Relaxed structures: RuCu2Al6

In RuCu2Al6, one Cu atom in 8 was replaced by Mn, Ni or Pd. All runs used one cell of 36 atoms, in which the atoms and the lattice relaxed.

Mn substituting for Cu in RuCu2Al6 (P-3m1), 1 in 8, spin-polarized, relaxed in PBEsol (VASP):
{"group": "P3m1", "cell": {"a": 8.102, "c": 10.19}, "sites": [["Al", "1a", 0, 0, 0.4217], ["Al", "1a", 0, 0, 0.922], ["Al", "1b", "1/3", "2/3", 0.0833], ["Al", "1b", "1/3", "2/3", 0.5928], ["Al", "1c", "2/3", "1/3", 0.251], ["Al", "1c", "2/3", "1/3", 0.7472], ["Al", "3d", 0.166, 0.332, 0.7479], ["Al", "3d", 0.1668, 0.3336, 0.2512], ["Al", "3d", 0.3292, 0.1646, 0.0842], ["Al", "3d", 0.3312, 0.1656, 0.5847], ["Al", "3d", 0.5002, 0.0005, 0.9153], ["Al", "3d", 0.5013, 0.0026, 0.4108], ["Cu", "1b", "1/3", "2/3", 0.8401], ["Cu", "3d", 0.3334, 0.1667, 0.8378], ["Cu", "3d", 0.5003, 0.0006, 0.1595], ["Mn", "1a", 0, 0, 0.1694], ["Ru", "1c", "2/3", "1/3", 0.5005], ["Ru", "3d", 0.1696, 0.3393, 0.4993]]}

Ni substituting for Cu in RuCu2Al6 (P-3m1), 1 in 8, relaxed in PBEsol (VASP):
{"group": "P3m1", "cell": {"a": 8.044, "c": 10.251}, "sites": [["Al", "1a", 0, 0, 0.3893], ["Al", "1a", 0, 0, 0.9204], ["Al", "1b", "1/3", "2/3", 0.0844], ["Al", "1b", "1/3", "2/3", 0.5753], ["Al", "1c", "2/3", "1/3", 0.2522], ["Al", "1c", "2/3", "1/3", 0.7493], ["Al", "3d", 0.0005, 0.5003, 0.9177], ["Al", "3d", 0.0077, 0.5038, 0.4164], ["Al", "3d", 0.1656, 0.3312, 0.2502], ["Al", "3d", 0.1676, 0.3352, 0.7467], ["Al", "3d", 0.3276, 0.1638, 0.0853], ["Al", "3d", 0.341, 0.1705, 0.5935], ["Cu", "1b", "1/3", "2/3", 0.8373], ["Cu", "3d", 0.3331, 0.1666, 0.8412], ["Cu", "3d", 0.5004, 0.0008, 0.1615], ["Ni", "1a", 0, 0, 0.1563], ["Ru", "1c", "2/3", "1/3", 0.4976], ["Ru", "3d", 0.1574, 0.3148, 0.5001]]}

Pd substituting for Cu in RuCu2Al6 (P-3m1), 1 in 8, relaxed in PBEsol (VASP):
{"group": "P3m1", "cell": {"a": 8.074, "c": 10.29}, "sites": [["Al", "1a", 0, 0, 0.4254], ["Al", "1a", 0, 0, 0.9142], ["Al", "1b", "1/3", "2/3", 0.0856], ["Al", "1b", "1/3", "2/3", 0.6082], ["Al", "1c", "2/3", "1/3", 0.2512], ["Al", "1c", "2/3", "1/3", 0.7454], ["Al", "3d", 0.1646, 0.3293, 0.7481], ["Al", "3d", 0.1682, 0.3364, 0.2556], ["Al", "3d", 0.3266, 0.1633, 0.5813], ["Al", "3d", 0.3385, 0.1693, 0.081], ["Al", "3d", 0.501, 0.0019, 0.9164], ["Al", "3d", 0.5038, 0.0076, 0.407], ["Cu", "1b", "1/3", "2/3", 0.8461], ["Cu", "3d", 0.0003, 0.5002, 0.1593], ["Cu", "3d", 0.3343, 0.1671, 0.837], ["Pd", "1a", 0, 0, 0.163], ["Ru", "1c", "2/3", "1/3", 0.5014], ["Ru", "3d", 0.176, 0.352, 0.5009]]}
